Relaxed structures: RbCuTe

Films of RbCuTe with (100) faces were cut to different thicknesses. Each has the bulk's composition, and bare surfaces. The in-plane lattice was held at the bulk's, and all atoms relaxed.

RbCuTe (P4/nmm), relaxed in PBE (Quantum ESPRESSO):
{"group": "P4/nmm", "origin": 2, "cell": {"a": 4.722, "c": 8.135}, "sites": [["Cu", "2b", 0.25, 0.75, 0.5], ["Rb", "2c", 0.25, 0.25, 0.8304], ["Te", "2c", 0.25, 0.25, 0.325]]}

The (100) surface of RbCuTe (P4/nmm), 4.7 Å film, relaxed in PBE (Quantum ESPRESSO):
6
Lattice="4.7222 0 0 0 8.1348 0 0 0 15.3592" pbc="T T F"
Rb 2.361 1.225 6.097
Te 2.361 5.738 6.618
Cu 0 4.471 7.186
Cu 2.361 3.664 8.173
Te 0 2.397 8.741
Rb 0 6.909 9.262

The (100) surface of RbCuTe (P4/nmm), 7.1 Å film, relaxed in PBE (Quantum ESPRESSO):
9
Lattice="4.7222 0 0 0 8.1348 0 0 0 17.7183" pbc="T T F"
Rb 2.361 1.59 6.191
Te 2.361 5.207 6.431
Cu 0 4.22 7.318
Te 0 2.119 8.859
Cu 2.361 4.269 8.859
Rb 0 6.909 8.859
Cu 0 4.22 10.401
Te 2.361 5.207 11.287
Rb 2.361 1.59 11.527

The (100) surface of RbCuTe (P4/nmm), 9.4 Å film, relaxed in PBE (Quantum ESPRESSO):
12
Lattice="4.7222 0 0 0 8.1348 0 0 0 20.0775" pbc="T T F"
Rb 2.361 1.769 6.218
Te 2.361 5.431 6.402
Cu 0 4.394 7.142
Cu 2.361 4.201 8.768
Rb 0 6.989 8.818
Te 0 2.527 8.951
Te 2.361 5.608 11.127
Rb 2.361 1.146 11.26
Cu 0 3.933 11.31
Cu 2.361 3.741 12.936
Te 0 2.703 13.676
Rb 0 6.366 13.859

The (100) surface of RbCuTe (P4/nmm), 11.8 Å film, relaxed in PBE (Quantum ESPRESSO):
15
Lattice="4.7222 0 0 0 8.1348 0 0 0 22.4367" pbc="T T F"
Rb 2.361 1.644 6.183
Te 2.361 5.35 6.423
Cu 0 4.306 7.129
Cu 2.361 4.095 8.762
Te 0 2.376 8.873
Rb 0 6.843 8.907
Rb 2.361 1.283 11.218
Cu 0 3.942 11.218
Te 2.361 5.285 11.218
Rb 0 6.843 13.529
Te 0 2.376 13.564
Cu 2.361 4.095 13.675
Cu 0 4.306 15.308
Te 2.361 5.35 16.014
Rb 2.361 1.644 16.253
